Relaxed structures: Co6NiGe4

In Co6NiGe4, every Ni atom was replaced by Pd, Ir or Pt. Each began in the structure of Co6NiGe4, and the atoms and the lattice relaxed within its symmetry.

Co6NiGe4 (P3m1), spin-polarized, relaxed in optB86b-vdW (VASP):
{"group": "P3m1", "cell": {"a": 3.957, "c": 9.884}, "sites": [["Co", "1a", 0, 0, 0.1171], ["Co", "1a", 0, 0, 0.373], ["Co", "1a", 0, 0, 0.6267], ["Co", "1a", 0, 0, 0.8804], ["Co", "1b", "1/3", "2/3", 0.7589], ["Co", "1c", "2/3", "1/3", 0.4977], ["Ge", "1b", "1/3", "2/3", 0.5048], ["Ge", "1b", "1/3", "2/3", 0.999], ["Ge", "1c", "2/3", "1/3", 0.2488], ["Ge", "1c", "2/3", "1/3", 0.7503], ["Ni", "1b", "1/3", "2/3", 0.2433]]}

Co6NiGe4 (P3m1), spin-polarized, relaxed in r2SCAN (our DFT code) (doubtful):
{"group": "P3m1", "cell": {"a": 3.957, "c": 9.956}, "sites": [["Co", "1a", 0, 0, 0.1169], ["Co", "1a", 0, 0, 0.3722], ["Co", "1a", 0, 0, 0.6283], ["Co", "1a", 0, 0, 0.8803], ["Co", "1b", "1/3", "2/3", 0.777], ["Co", "1c", "2/3", "1/3", 0.4859], ["Ge", "1b", "1/3", "2/3", 0.0092], ["Ge", "1b", "1/3", "2/3", 0.5085], ["Ge", "1c", "2/3", "1/3", 0.245], ["Ge", "1c", "2/3", "1/3", 0.7305], ["Ni", "1b", "1/3", "2/3", 0.2461]]}

Co6NiGe4 (P3m1), spin-polarized, relaxed in HSE06 (our DFT code) (doubtful):
{"group": "P3m1", "cell": {"a": 3.994, "c": 9.998}, "sites": [["Co", "1a", 0, 0, 0.1148], ["Co", "1a", 0, 0, 0.3686], ["Co", "1a", 0, 0, 0.6245], ["Co", "1a", 0, 0, 0.881], ["Co", "1b", "1/3", "2/3", 0.7218], ["Co", "1c", "2/3", "1/3", 0.5358], ["Ge", "1b", "1/3", "2/3", 0.4814], ["Ge", "1b", "1/3", "2/3", 0.9883], ["Ge", "1c", "2/3", "1/3", 0.2692], ["Ge", "1c", "2/3", "1/3", 0.7817], ["Ni", "1b", "1/3", "2/3", 0.2329]]}

Co6PdGe4 (P3m1), spin-polarized, relaxed in HSE06 (our DFT code) (doubtful):
{"group": "P3m1", "cell": {"a": 4.051, "c": 10.313}, "sites": [["Co", "1a", 0, 0, 0.1006], ["Co", "1a", 0, 0, 0.3756], ["Co", "1a", 0, 0, 0.6268], ["Co", "1a", 0, 0, 0.8732], ["Co", "1b", "1/3", "2/3", 0.722], ["Co", "1c", "2/3", "1/3", 0.5389], ["Ge", "1b", "1/3", "2/3", 0.4926], ["Ge", "1b", "1/3", "2/3", 0.9719], ["Ge", "1c", "2/3", "1/3", 0.2979], ["Ge", "1c", "2/3", "1/3", 0.7804], ["Pd", "1b", "1/3", "2/3", 0.22]]}

Co6PdGe4 (P3m1), spin-polarized, relaxed in HSE12 (our DFT code) (doubtful):
{"group": "P3m1", "cell": {"a": 4.122, "c": 10.364}, "sites": [["Co", "1a", 0, 0, 0.1151], ["Co", "1a", 0, 0, 0.3748], ["Co", "1a", 0, 0, 0.6241], ["Co", "1a", 0, 0, 0.876], ["Co", "1b", "1/3", "2/3", 0.7236], ["Co", "1c", "2/3", "1/3", 0.5373], ["Ge", "1b", "1/3", "2/3", 0.4886], ["Ge", "1b", "1/3", "2/3", 0.9766], ["Ge", "1c", "2/3", "1/3", 0.2873], ["Ge", "1c", "2/3", "1/3", 0.7684], ["Pd", "1b", "1/3", "2/3", 0.2284]]}

Co6IrGe4 (P3m1), spin-polarized, relaxed in HSE06 (our DFT code) (doubtful):
{"group": "P3m1", "cell": {"a": 4.089, "c": 10.195}, "sites": [["Co", "1a", 0, 0, 0.1186], ["Co", "1a", 0, 0, 0.3787], ["Co", "1a", 0, 0, 0.6251], ["Co", "1a", 0, 0, 0.8761], ["Co", "1b", "1/3", "2/3", 0.7235], ["Co", "1c", "2/3", "1/3", 0.5362], ["Ge", "1b", "1/3", "2/3", 0.4837], ["Ge", "1b", "1/3", "2/3", 0.9806], ["Ge", "1c", "2/3", "1/3", 0.2809], ["Ge", "1c", "2/3", "1/3", 0.7672], ["Ir", "1b", "1/3", "2/3", 0.2294]]}

Co6PtGe4 (P3m1), spin-polarized, relaxed in PBEsol (our DFT code):
{"group": "P3m1", "cell": {"a": 3.938, "c": 10.396}, "sites": [["Co", "1a", 0, 0, 0.0921], ["Co", "1a", 0, 0, 0.3796], ["Co", "1a", 0, 0, 0.6301], ["Co", "1a", 0, 0, 0.8703], ["Co", "1b", "1/3", "2/3", 0.7565], ["Co", "1c", "2/3", "1/3", 0.5114], ["Ge", "1b", "1/3", "2/3", 0.5216], ["Ge", "1b", "1/3", "2/3", 0.98], ["Ge", "1c", "2/3", "1/3", 0.2906], ["Ge", "1c", "2/3", "1/3", 0.7504], ["Pt", "1b", "1/3", "2/3", 0.2175]]}

Co6PtGe4 (P3m1), spin-polarized, relaxed in optB86b-vdW (VASP):
{"group": "P3m1", "cell": {"a": 3.975, "c": 10.515}, "sites": [["Co", "1a", 0, 0, 0.0913], ["Co", "1a", 0, 0, 0.3805], ["Co", "1a", 0, 0, 0.6302], ["Co", "1a", 0, 0, 0.8703], ["Co", "1b", "1/3", "2/3", 0.7563], ["Co", "1c", "2/3", "1/3", 0.5115], ["Ge", "1b", "1/3", "2/3", 0.5219], ["Ge", "1b", "1/3", "2/3", 0.9796], ["Ge", "1c", "2/3", "1/3", 0.2908], ["Ge", "1c", "2/3", "1/3", 0.7507], ["Pt", "1b", "1/3", "2/3", 0.2167]]}

Co6PtGe4 (P3m1), spin-polarized, relaxed in r2SCAN (our DFT code) (doubtful):
{"group": "P3m1", "cell": {"a": 3.963, "c": 10.686}, "sites": [["Co", "1a", 0, 0, 0.0874], ["Co", "1a", 0, 0, 0.3842], ["Co", "1a", 0, 0, 0.6311], ["Co", "1a", 0, 0, 0.8698], ["Co", "1b", "1/3", "2/3", 0.7629], ["Co", "1c", "2/3", "1/3", 0.5112], ["Ge", "1b", "1/3", "2/3", 0.5271], ["Ge", "1b", "1/3", "2/3", 0.9798], ["Ge", "1c", "2/3", "1/3", 0.2943], ["Ge", "1c", "2/3", "1/3", 0.7385], ["Pt", "1b", "1/3", "2/3", 0.2138]]}

Co6PtGe4 (P3m1), spin-polarized, relaxed in HSE06 (our DFT code) (doubtful):
{"group": "P3m1", "cell": {"a": 4.094, "c": 10.258}, "sites": [["Co", "1a", 0, 0, 0.1097], ["Co", "1a", 0, 0, 0.3773], ["Co", "1a", 0, 0, 0.6245], ["Co", "1a", 0, 0, 0.872], ["Co", "1b", "1/3", "2/3", 0.7239], ["Co", "1c", "2/3", "1/3", 0.5353], ["Ge", "1b", "1/3", "2/3", 0.4915], ["Ge", "1b", "1/3", "2/3", 0.9775], ["Ge", "1c", "2/3", "1/3", 0.2865], ["Ge", "1c", "2/3", "1/3", 0.7694], ["Pt", "1b", "1/3", "2/3", 0.2324]]}

Co6PtGe4 (P3m1), spin-polarized, relaxed in HSE12 (our DFT code) (doubtful):
{"group": "P3m1", "cell": {"a": 4.136, "c": 10.352}, "sites": [["Co", "1a", 0, 0, 0.1133], ["Co", "1a", 0, 0, 0.3756], ["Co", "1a", 0, 0, 0.6236], ["Co", "1a", 0, 0, 0.8751], ["Co", "1b", "1/3", "2/3", 0.7238], ["Co", "1c", "2/3", "1/3", 0.5369], ["Ge", "1b", "1/3", "2/3", 0.489], ["Ge", "1b", "1/3", "2/3", 0.9794], ["Ge", "1c", "2/3", "1/3", 0.2842], ["Ge", "1c", "2/3", "1/3", 0.7683], ["Pt", "1b", "1/3", "2/3", 0.2309]]}
